Relaxed structures: HfTaS2Se2

In a sheet of HfTaS2Se2, one Hf atom in 6 was replaced by Ti, V or Sb. All runs used one cell of 36 atoms, in which the atoms and the in-plane lattice relaxed.

A sheet of HfTaS2Se2, relaxed in r2SCAN:
36
Lattice="-6.2014 10.6716 0 -6.2014 -10.6716 0 0 0 16.1464" pbc="T T F"
S -7.302 -5.336 6.527
S -7.302 -1.779 6.527
S -1.101 -1.779 6.527
S -7.302 1.779 6.527
S -1.101 1.779 6.527
S -7.302 5.336 6.527
S -10.288 -3.557 6.554
S -4.086 -3.557 6.554
S -10.288 0 6.554
S -4.086 0 6.554
S -10.288 3.557 6.554
S -4.086 3.557 6.554
Hf -6.199 -7.114 7.945
Hf -6.199 -3.557 7.945
Hf -12.4 0 7.945
Hf -6.199 0 7.945
Hf -6.199 3.557 7.945
Hf -6.199 7.114 7.945
Ta -3.101 -5.336 7.996
Ta -9.303 -1.779 7.996
Ta -3.101 -1.779 7.996
Ta -9.303 1.779 7.996
Ta -3.101 1.779 7.996
Ta -3.101 5.336 7.996
Se -5.13 -5.336 9.614
Se -8.288 -3.557 9.61
Se -2.087 -3.557 9.61
Se -11.332 -1.779 9.614
Se -5.13 -1.779 9.614
Se -8.288 0 9.61
Se -2.087 0 9.61
Se -11.332 1.779 9.614
Se -5.13 1.779 9.614
Se -8.288 3.557 9.61
Se -2.087 3.557 9.61
Se -5.13 5.336 9.614

A sheet of HfTaS2Se2, relaxed in r2SCAN+rVV10:
36
Lattice="-6.1711 10.6204 0 -6.1711 -10.6204 0 0 0 16.1464" pbc="T T F"
S -7.266 -5.31 6.521
S -10.238 -3.54 6.548
S -4.067 -3.54 6.548
S -7.266 -1.77 6.521
S -1.095 -1.77 6.521
S -10.238 0 6.548
S -4.067 0 6.548
S -7.266 1.77 6.521
S -1.095 1.77 6.521
S -10.238 3.54 6.548
S -4.067 3.54 6.548
S -7.266 5.31 6.521
Hf -6.169 -7.08 7.946
Hf -6.169 -3.54 7.946
Hf -12.34 0 7.946
Hf -6.169 0 7.946
Hf -6.169 3.54 7.946
Hf -6.169 7.08 7.946
Ta -3.086 -5.31 7.996
Ta -9.257 -1.77 7.996
Ta -3.086 -1.77 7.996
Ta -9.257 1.77 7.996
Ta -3.086 1.77 7.996
Ta -3.086 5.31 7.996
Se -5.106 -5.31 9.62
Se -8.247 -3.54 9.615
Se -2.076 -3.54 9.615
Se -11.277 -1.77 9.62
Se -5.106 -1.77 9.62
Se -8.247 0 9.615
Se -2.076 0 9.615
Se -11.277 1.77 9.62
Se -5.106 1.77 9.62
Se -8.247 3.54 9.615
Se -2.076 3.54 9.615
Se -5.106 5.31 9.62

A sheet of HfTaS2Se2, relaxed in HSE06:
36
Lattice="-6.1801 10.614 0 -6.1801 -10.614 0 0 0 16.1464" pbc="T T F"
S -7.287 -5.307 6.517
S -10.251 -3.538 6.547
S -4.071 -3.538 6.547
S -7.287 -1.769 6.517
S -1.107 -1.769 6.517
S -10.251 0 6.547
S -4.071 0 6.547
S -7.287 1.769 6.517
S -1.107 1.769 6.517
S -10.251 3.538 6.547
S -4.071 3.538 6.547
S -7.287 5.307 6.517
Hf -6.177 -7.076 7.942
Hf -6.177 -3.538 7.942
Hf -12.357 0 7.942
Hf -6.177 0 7.942
Hf -6.177 3.538 7.942
Hf -6.177 7.076 7.942
Ta -3.09 -5.307 8
Ta -9.27 -1.769 8
Ta -3.09 -1.769 8
Ta -9.27 1.769 8
Ta -3.09 1.769 8
Ta -3.09 5.307 8
Se -5.108 -5.307 9.622
Se -8.258 -3.538 9.617
Se -2.078 -3.538 9.617
Se -11.288 -1.769 9.622
Se -5.108 -1.769 9.622
Se -8.258 0 9.617
Se -2.078 0 9.617
Se -11.288 1.769 9.622
Se -5.108 1.769 9.622
Se -8.258 3.538 9.617
Se -2.078 3.538 9.617
Se -5.108 5.307 9.622

A sheet of HfTaS2Se2, relaxed in HISS:
36
Lattice="-6.1898 10.619 0 -6.1898 -10.619 0 0 0 16.1464" pbc="T T F"
S -7.3 -5.31 6.531
S -7.3 -1.77 6.531
S -1.11 -1.77 6.531
S -7.3 1.77 6.531
S -1.11 1.77 6.531
S -7.3 5.31 6.531
S -10.267 -3.54 6.562
S -4.077 -3.54 6.562
S -10.267 0 6.562
S -4.077 0 6.562
S -10.267 3.54 6.562
S -4.077 3.54 6.562
Hf -6.186 -7.079 7.943
Hf -6.186 -3.54 7.943
Hf -12.376 0 7.943
Hf -6.186 0 7.943
Hf -6.186 3.54 7.943
Hf -6.186 7.079 7.943
Ta -3.095 -5.31 8.002
Ta -9.284 -1.77 8.002
Ta -3.095 -1.77 8.002
Ta -9.284 1.77 8.002
Ta -3.095 1.77 8.002
Ta -3.095 5.31 8.002
Se -5.115 -5.31 9.606
Se -8.271 -3.54 9.602
Se -2.081 -3.54 9.602
Se -11.305 -1.77 9.606
Se -5.115 -1.77 9.606
Se -8.271 0 9.602
Se -2.081 0 9.602
Se -11.305 1.77 9.606
Se -5.115 1.77 9.606
Se -8.271 3.54 9.602
Se -2.081 3.54 9.602
Se -5.115 5.31 9.606

Ti substituting for Hf in a sheet of HfTaS2Se2, 1 in 6, relaxed in r2SCAN:
36
Lattice="-6.1772 10.6518 0 -6.1772 -10.6518 0 0 0 16.1464" pbc="T T F"
S -7.274 -5.359 6.546
S -4.075 -3.495 6.546
S -7.298 -1.773 6.508
S -4.068 0 6.511
S -7.298 1.773 6.508
S -4.075 3.495 6.546
S -7.274 5.359 6.546
S -10.226 -3.588 6.58
S -1.022 -1.717 6.556
S -10.293 0 6.552
S -1.022 1.717 6.556
S -10.226 3.588 6.58
Hf -6.228 -3.508 7.942
Hf -6.208 0 7.919
Hf -6.228 3.508 7.942
Hf -6.152 -7.138 7.95
Ta -3.085 -5.112 7.995
Ta -9.388 -1.763 7.973
Ta -2.975 -1.609 7.997
Ti -12.333 0 8.004
Ta -2.975 1.609 7.997
Ta -9.388 1.763 7.973
Ta -3.085 5.112 7.995
Hf -6.152 7.138 7.95
Se -5.103 -5.292 9.593
Se -8.293 -3.562 9.563
Se -2.055 -3.505 9.647
Se -5.105 -1.753 9.573
Se -11.319 -1.742 9.639
Se -8.293 0 9.572
Se -11.319 1.742 9.639
Se -5.105 1.753 9.573
Se -2.055 3.505 9.647
Se -8.293 3.562 9.563
Se -5.103 5.292 9.593
Se -1.988 0 9.699

Ti substituting for Hf in a sheet of HfTaS2Se2, 1 in 6, relaxed in PBEsol:
36
Lattice="-6.0624 10.4525 0 -6.0624 -10.4525 0 0 0 16.1464" pbc="T T F"
S -7.134 -5.249 6.516
S -10.042 -3.514 6.546
S -3.988 -3.436 6.529
S -7.164 -1.739 6.491
S -1.008 -1.674 6.541
S -10.128 0 6.548
S -3.989 0 6.504
S -7.164 1.739 6.491
S -1.008 1.674 6.541
S -3.988 3.436 6.529
S -10.042 3.514 6.546
S -7.134 5.249 6.516
Hf -6.047 -6.998 7.949
Hf -6.09 -3.454 7.935
Hf -6.085 0 7.924
Hf -6.09 3.454 7.935
Hf -6.047 6.998 7.949
Ta -3.031 -5.088 7.989
Ta -9.183 -1.731 7.977
Ta -2.944 -1.634 7.996
Ti -12.115 0 7.997
Ta -2.944 1.634 7.996
Ta -9.183 1.731 7.977
Ta -3.031 5.088 7.989
Se -5.016 -5.204 9.623
Se -8.128 -3.49 9.593
Se -11.112 -1.7 9.648
Se -5.012 -1.725 9.61
Se -8.127 0 9.605
Se -11.112 1.7 9.648
Se -5.012 1.725 9.61
Se -8.128 3.49 9.593
Se -5.016 5.204 9.623
Se -2.023 -3.453 9.659
Se -1.958 0 9.688
Se -2.023 3.453 9.659

Ti substituting for Hf in a sheet of HfTaS2Se2, 1 in 6, relaxed in r2SCAN+rVV10:
36
Lattice="-6.1474 10.5983 0 -6.1474 -10.5983 0 0 0 16.1464" pbc="T T F"
S -7.237 -5.33 6.538
S -4.053 -3.479 6.542
S -7.262 -1.764 6.503
S -4.05 0 6.508
S -7.262 1.764 6.503
S -4.053 3.479 6.542
S -7.237 5.33 6.538
S -10.178 -3.569 6.572
S -1.018 -1.707 6.553
S -10.247 0 6.55
S -1.018 1.707 6.553
S -10.178 3.569 6.572
Hf -6.193 -3.493 7.94
Hf -6.177 0 7.921
Hf -6.193 3.493 7.94
Hf -6.124 -7.101 7.952
Ta -3.07 -5.1 7.995
Ta -9.336 -1.755 7.974
Ta -2.967 -1.611 7.998
Ti -12.277 0 8.005
Ta -2.967 1.611 7.998
Ta -9.336 1.755 7.974
Ta -3.07 5.1 7.995
Hf -6.124 7.101 7.952
Se -5.08 -5.267 9.599
Se -8.251 -3.544 9.568
Se -11.265 -1.733 9.641
Se -5.081 -1.745 9.581
Se -8.251 0 9.578
Se -11.265 1.733 9.641
Se -5.081 1.745 9.581
Se -8.251 3.544 9.568
Se -5.08 5.267 9.599
Se -2.046 -3.49 9.651
Se -1.98 0 9.7
Se -2.046 3.49 9.651

Ti substituting for Hf in a sheet of HfTaS2Se2, 1 in 6, relaxed in HSE06:
36
Lattice="-6.1574 10.613 0 -6.1574 -10.613 0 0 0 16.1464" pbc="T T F"
S -4.061 -3.472 6.547
S -7.289 -1.762 6.496
S -1.001 -1.704 6.548
S -10.251 0 6.514
S -4.046 0 6.493
S -1.001 1.704 6.548
S -7.289 1.762 6.496
S -4.061 3.472 6.547
S -7.265 -5.347 6.552
S -10.184 -3.582 6.595
S -10.184 3.582 6.595
S -7.265 5.347 6.552
Hf -6.124 -7.128 7.949
Hf -6.235 -3.481 7.945
Hf -6.186 0 7.904
Hf -6.235 3.481 7.945
Hf -6.124 7.128 7.949
Ta -3.074 -5.048 8.004
Ta -9.394 -1.724 7.972
Ta -2.936 -1.561 7.994
Ti -12.269 0 8.011
Ta -2.936 1.561 7.994
Ta -9.394 1.724 7.972
Ta -3.074 5.048 8.004
Se -5.08 -5.264 9.59
Se -8.28 -3.552 9.556
Se -5.079 -1.738 9.563
Se -8.275 0 9.569
Se -5.079 1.738 9.563
Se -8.28 3.552 9.556
Se -5.08 5.264 9.59
Se -2.047 -3.48 9.66
Se -11.291 -1.736 9.658
Se -1.955 0 9.723
Se -11.291 1.736 9.658
Se -2.047 3.48 9.66

V substituting for Hf in a sheet of HfTaS2Se2, 1 in 6, spin-polarized, relaxed in r2SCAN:
36
Lattice="-6.2067 10.673 0 -6.2067 -10.673 0 0 0 16.1464" pbc="T T F"
S -4.097 -3.509 6.549
S -7.342 -1.787 6.531
S -4.128 0 6.521
S -7.342 1.787 6.531
S -4.097 3.509 6.549
S -7.304 -5.382 6.557
S -10.27 -3.598 6.593
S -1.059 -1.718 6.552
S -10.341 0 6.56
S -1.059 1.718 6.552
S -10.27 3.598 6.593
S -7.304 5.382 6.557
Hf -6.156 -7.204 7.945
Hf -6.253 -3.535 7.941
Hf -6.289 0 7.934
Hf -6.253 3.535 7.941
Hf -6.156 7.204 7.945
Ta -3.064 -5.1 8.004
Ta -9.465 -1.761 7.986
Ta -3 -1.604 7.97
V -12.374 0 7.998
Ta -3 1.604 7.97
Ta -9.465 1.761 7.986
Ta -3.064 5.1 8.004
Se -5.119 -5.313 9.572
Se -8.324 -3.579 9.553
Se -2.06 -3.495 9.642
Se -5.122 -1.761 9.554
Se -8.333 0 9.588
Se -5.122 1.761 9.554
Se -2.06 3.495 9.642
Se -8.324 3.579 9.553
Se -5.119 5.313 9.572
Se -11.356 -1.745 9.657
Se -1.997 0 9.662
Se -11.356 1.745 9.657

V substituting for Hf in a sheet of HfTaS2Se2, 1 in 6, spin-polarized, relaxed in PBEsol:
36
Lattice="-6.0515 10.44 0 -6.0515 -10.44 0 0 0 16.1464" pbc="T T F"
S -7.125 -5.261 6.53
S -3.991 -3.417 6.533
S -7.17 -1.734 6.494
S -0.979 -1.638 6.53
S -10.147 0 6.519
S -3.984 0 6.495
S -0.979 1.638 6.53
S -7.17 1.734 6.494
S -3.991 3.417 6.533
S -7.125 5.261 6.53
S -10.023 -3.509 6.566
S -10.023 3.509 6.566
Hf -6.114 -3.449 7.941
Hf -6.065 0 7.914
Hf -6.114 3.449 7.941
Hf -6.023 -7.041 7.951
Ta -3.031 -5.045 7.99
Ta -9.207 -1.68 7.983
Ta -2.891 -1.602 7.978
V -12.031 0 8.01
Ta -2.891 1.602 7.978
Ta -9.207 1.68 7.983
Ta -3.031 5.045 7.99
Hf -6.023 7.041 7.951
Se -5.009 -5.203 9.614
Se -8.127 -3.484 9.589
Se -4.991 -1.719 9.589
Se -8.112 0 9.611
Se -4.991 1.719 9.589
Se -8.127 3.484 9.589
Se -5.009 5.203 9.614
Se -2.021 -3.433 9.662
Se -11.103 -1.674 9.673
Se -1.9 0 9.679
Se -11.103 1.674 9.673
Se -2.021 3.433 9.662

V substituting for Hf in a sheet of HfTaS2Se2, 1 in 6, spin-polarized, relaxed in r2SCAN+rVV10:
36
Lattice="-6.1737 10.6152 0 -6.1737 -10.6152 0 0 0 16.1464" pbc="T T F"
S -4.074 -3.489 6.544
S -7.305 -1.777 6.524
S -1.05 -1.705 6.546
S -4.106 0 6.515
S -1.05 1.705 6.546
S -7.305 1.777 6.524
S -4.074 3.489 6.544
S -7.264 -5.353 6.55
S -10.217 -3.579 6.585
S -10.292 0 6.556
S -10.217 3.579 6.585
S -7.264 5.353 6.55
Hf -6.126 -7.165 7.946
Hf -6.216 -3.516 7.938
Hf -6.253 0 7.933
Hf -6.216 3.516 7.938
Hf -6.126 7.165 7.946
Ta -3.049 -5.08 8.007
Ta -9.412 -1.751 7.986
Ta -2.983 -1.599 7.972
V -12.308 0 8
Ta -2.983 1.599 7.972
Ta -9.412 1.751 7.986
Ta -3.049 5.08 8.007
Se -5.095 -5.285 9.579
Se -8.278 -3.558 9.558
Se -2.049 -3.477 9.648
Se -5.096 -1.752 9.56
Se -8.289 0 9.594
Se -5.096 1.752 9.56
Se -2.049 3.477 9.648
Se -8.278 3.558 9.558
Se -5.095 5.285 9.579
Se -11.298 -1.734 9.662
Se -1.983 0 9.667
Se -11.298 1.734 9.662

V substituting for Hf in a sheet of HfTaS2Se2, 1 in 6, spin-polarized, relaxed in HSE06:
36
Lattice="-6.2044 10.6595 0 -6.2044 -10.6595 0 0 0 16.1464" pbc="T T F"
S -7.343 -1.792 6.526
S -1.078 -1.723 6.545
S -4.145 0 6.514
S -1.078 1.723 6.545
S -7.343 1.792 6.526
S -7.31 -5.386 6.564
S -10.249 -3.616 6.594
S -4.091 -3.497 6.55
S -10.315 0 6.551
S -4.091 3.497 6.55
S -10.249 3.616 6.594
S -7.31 5.386 6.564
Hf -6.119 -7.22 7.937
Hf -6.258 -3.531 7.941
Hf -6.326 0 7.944
Hf -6.258 3.531 7.941
Hf -6.119 7.22 7.937
Ta -3.042 -5.046 8.018
Ta -9.475 -1.759 7.981
Ta -3.003 -1.568 7.967
V -12.377 0 7.989
Ta -3.003 1.568 7.967
Ta -9.475 1.759 7.981
Ta -3.042 5.046 8.018
Se -8.323 -3.585 9.546
Se -5.12 -1.759 9.548
Se -5.12 1.759 9.548
Se -8.323 3.585 9.546
Se -5.107 -5.308 9.563
Se -8.348 0 9.601
Se -5.107 5.308 9.563
Se -2.055 -3.477 9.65
Se -11.347 -1.748 9.671
Se -2.008 0 9.674
Se -11.347 1.748 9.671
Se -2.055 3.477 9.65

V substituting for Hf in a sheet of HfTaS2Se2, 1 in 6, spin-polarized, relaxed in HISS:
36
Lattice="-6.234 10.6984 0 -6.234 -10.6984 0 0 0 16.1464" pbc="T T F"
S -7.367 -1.802 6.543
S -4.186 0 6.528
S -7.367 1.802 6.543
S -7.348 -5.411 6.589
S -10.296 -3.644 6.604
S -4.109 -3.515 6.57
S -1.107 -1.749 6.562
S -10.333 0 6.569
S -1.107 1.749 6.562
S -4.109 3.515 6.57
S -10.296 3.644 6.604
S -7.348 5.411 6.589
Hf -6.122 -7.263 7.934
Hf -6.281 -3.548 7.94
Hf -6.281 3.548 7.94
Hf -6.122 7.263 7.934
Ta -3.055 -5.065 8.016
Ta -9.503 -1.772 7.98
Ta -3.033 -1.547 7.967
V -12.452 0 7.986
Hf -6.378 0 7.961
Ta -3.033 1.547 7.967
Ta -9.503 1.772 7.98
Ta -3.055 5.065 8.016
Se -5.125 -5.329 9.539
Se -8.357 -3.608 9.527
Se -5.149 -1.769 9.53
Se -5.149 1.769 9.53
Se -8.357 3.608 9.527
Se -5.125 5.329 9.539
Se -2.07 -3.496 9.625
Se -8.396 0 9.596
Se -2.07 3.496 9.625
Se -11.394 -1.774 9.655
Se -2.047 0 9.671
Se -11.394 1.774 9.655

Sb substituting for Hf in a sheet of HfTaS2Se2, 1 in 6, relaxed in r2SCAN:
36
Lattice="-6.2926 10.7608 0 -6.2926 -10.7608 0 0 0 16.1464" pbc="T T F"
S -4.184 -3.69 6.548
S -1.23 -1.925 6.492
S -1.23 1.925 6.492
S -4.184 3.69 6.548
S -7.429 -5.344 6.553
S -10.446 -3.523 6.572
S -7.357 -1.782 6.569
S -10.311 0 6.572
S -4.115 0 6.606
S -7.357 1.782 6.569
S -10.446 3.523 6.572
S -7.429 5.344 6.553
Hf -6.334 -7.163 7.932
Ta -3.19 -1.972 7.93
Ta -3.19 1.972 7.93
Hf -6.334 7.163 7.932
Ta -9.454 -5.207 7.994
Hf -6.287 -3.606 7.976
Ta -9.34 -1.709 8.018
Hf -6.193 0 7.968
Sb -0.045 0 7.995
Ta -9.34 1.709 8.018
Hf -6.287 3.606 7.976
Ta -9.454 5.207 7.994
Se -2.238 0 9.465
Se -5.205 -5.414 9.604
Se -8.393 -3.59 9.643
Se -2.144 -3.607 9.584
Se -11.446 -1.835 9.569
Se -5.201 -1.824 9.618
Se -11.446 1.835 9.569
Se -5.201 1.824 9.618
Se -8.393 3.59 9.643
Se -2.144 3.607 9.584
Se -5.205 5.414 9.604
Se -8.35 0 9.662

Sb substituting for Hf in a sheet of HfTaS2Se2, 1 in 6, relaxed in PBEsol:
36
Lattice="-6.1834 10.5768 0 -6.1834 -10.5768 0 0 0 16.1464" pbc="T T F"
S -7.3 -5.263 6.524
S -4.117 -3.633 6.512
S -1.2 -1.877 6.493
S -7.232 -1.752 6.539
S -7.232 1.752 6.539
S -1.2 1.877 6.493
S -4.117 3.633 6.512
S -7.3 5.263 6.524
S -10.256 -3.468 6.552
S -10.15 0 6.589
S -4.038 0 6.605
S -10.256 3.468 6.552
Hf -6.206 -7.031 7.928
Ta -3.151 -1.96 7.939
Ta -3.151 1.96 7.939
Hf -6.206 7.031 7.928
Ta -9.285 -5.158 7.99
Hf -6.184 -3.551 7.966
Ta -9.172 -1.721 8.017
Hf -6.1 0 7.958
Sb -0.053 0 8.003
Ta -9.172 1.721 8.017
Hf -6.184 3.551 7.966
Ta -9.285 5.158 7.99
Se -2.225 0 9.479
Se -5.115 -5.316 9.626
Se -2.095 -3.547 9.61
Se -11.24 -1.815 9.593
Se -5.122 -1.794 9.636
Se -11.24 1.815 9.593
Se -5.122 1.794 9.636
Se -2.095 3.547 9.61
Se -5.115 5.316 9.626
Se -8.244 -3.542 9.662
Se -8.204 0 9.668
Se -8.244 3.542 9.662

Sb substituting for Hf in a sheet of HfTaS2Se2, 1 in 6, relaxed in r2SCAN+rVV10:
36
Lattice="-6.2608 10.7068 0 -6.2608 -10.7068 0 0 0 16.1464" pbc="T T F"
S -7.39 -5.321 6.547
S -4.161 -3.671 6.541
S -1.22 -1.906 6.49
S -1.22 1.906 6.49
S -4.161 3.671 6.541
S -7.39 5.321 6.547
S -10.393 -3.507 6.567
S -7.321 -1.773 6.561
S -10.266 0 6.574
S -4.097 0 6.598
S -7.321 1.773 6.561
S -10.393 3.507 6.567
Hf -6.3 -7.129 7.932
Ta -3.181 -1.956 7.932
Ta -3.181 1.956 7.932
Hf -6.3 7.129 7.932
Ta -9.405 -5.187 7.994
Hf -6.255 -3.588 7.974
Ta -9.293 -1.705 8.02
Hf -6.169 0 7.969
Sb -0.044 0 7.993
Ta -9.293 1.705 8.02
Hf -6.255 3.588 7.974
Ta -9.405 5.187 7.994
Se -2.227 0 9.471
Se -5.178 -5.387 9.607
Se -8.348 -3.573 9.648
Se -2.132 -3.588 9.587
Se -11.387 -1.826 9.575
Se -5.176 -1.814 9.624
Se -11.387 1.826 9.575
Se -5.176 1.814 9.624
Se -8.348 3.573 9.648
Se -2.132 3.588 9.587
Se -5.178 5.387 9.607
Se -8.304 0 9.669

Sb substituting for Hf in a sheet of HfTaS2Se2, 1 in 6, relaxed in HSE06:
36
Lattice="-6.2767 10.7101 0 -6.2767 -10.7101 0 0 0 16.1464" pbc="T T F"
S -1.246 -1.928 6.466
S -10.276 0 6.536
S -1.246 1.928 6.466
S -7.421 -5.308 6.559
S -4.165 -3.693 6.557
S -10.426 -3.486 6.569
S -7.335 -1.768 6.573
S -4.09 0 6.589
S -7.335 1.768 6.573
S -10.426 3.486 6.569
S -4.165 3.693 6.557
S -7.421 5.308 6.559
Hf -6.348 -7.144 7.937
Ta -3.191 -1.952 7.921
Ta -3.191 1.952 7.921
Hf -6.348 7.144 7.937
Ta -9.439 -5.124 7.996
Hf -6.265 -3.584 7.983
Ta -9.301 -1.64 8.026
Hf -6.152 0 7.981
Sb -0.039 0 7.965
Ta -9.301 1.64 8.026
Hf -6.265 3.584 7.983
Ta -9.439 5.124 7.996
Se -2.22 0 9.449
Se -5.186 -5.401 9.608
Se -2.154 -3.597 9.579
Se -11.418 -1.81 9.557
Se -5.172 -1.818 9.639
Se -11.418 1.81 9.557
Se -5.172 1.818 9.639
Se -2.154 3.597 9.579
Se -5.186 5.401 9.608
Se -8.369 -3.558 9.657
Se -8.308 0 9.7
Se -8.369 3.558 9.657
